Trigonal PbGeSi4 from first principles

This crystal was modelled from SnGeSi4 (P3m1; itself made from Si by substitution) by replacing Sn by Pb.

How was it computed?
The geometry is from r2SCAN (VASP, 520 eV cutoff) under symmetry constraints. Values from PBE (VASP), the machine-learned potential PET-MAD-S 1.6 and RPBE (GPAW) follow a separate relaxation.

Computing times, on virtual CPUs of a shared server
Method | k-points | One run
r2SCAN (VASP) | 10×10×4 | not given
r2SCAN (GPAW) | 10×10×4 | 3.1 min on 6 CPUs
PBE (VASP) | 10×10×4 | not given
RPBE (GPAW) | 10×10×4 | 2.5 min on 2 CPUs
rSCAN (GPAW) | 10×10×4 | 3.5 min on 4 CPUs
PET-MAD-S 1.6 | n/a | under 1 s on 1 CPU
One run is the wall time to compute the 6-atom cell from scratch, at fixed geometry with those k-points, plus any analysis of its bands, orbitals and charges, which differs between methods.

The density of states is a broadened average over interpolated bands, and can be 20% or more from the value at the Fermi level itself. The orbitals' densities at the program's own Fermi level add up to more than the r2SCAN density of states. Two such values in three are over 10% too low, and some by half.

Where are the atoms?
data_PbGeSi4
_symmetry_space_group_name_H-M 'P3m1'
_symmetry_Int_Tables_number 156
_cell_length_a 4.037
_cell_length_b 4.037
_cell_length_c 9.949
_cell_angle_alpha 90
_cell_angle_beta 90
_cell_angle_gamma 120
loop_
_atom_site_label
_atom_site_fract_x
_atom_site_fract_y
_atom_site_fract_z
Si1 0 0 0.7361
Si2 0.6667 0.3333 0.4266
Si3 0 0 0.4991
Si4 0.6667 0.3333 0.1919
Ge1 0.3333 0.6667 0.8119
Pb1 0.3333 0.6667 0.0844

What is known of its stability?
At 0 K, PET-MAD-S 1.6 finds no imaginary vibration in a supercell of 24 atoms. In r2SCAN it is unstable against its elements.

What does the calculation predict?
Formation energy (eV/atom): r2SCAN gives 0.211, PBE gives 0.224, PET-MAD-S 1.6 gives 0.214, RPBE gives 0.213
Volume per atom (Å³): r2SCAN gives 23.40, PBE gives 24.04, PET-MAD-S 1.6 gives 23.71, RPBE gives 24.64
Bulk modulus (GPa): PET-MAD-S 1.6 gives 66
Density of states at E_F (states/eV per atom): r2SCAN gives 0.07, PBE gives 0.12, RPBE gives 0.10

It has no band gap in r2SCAN.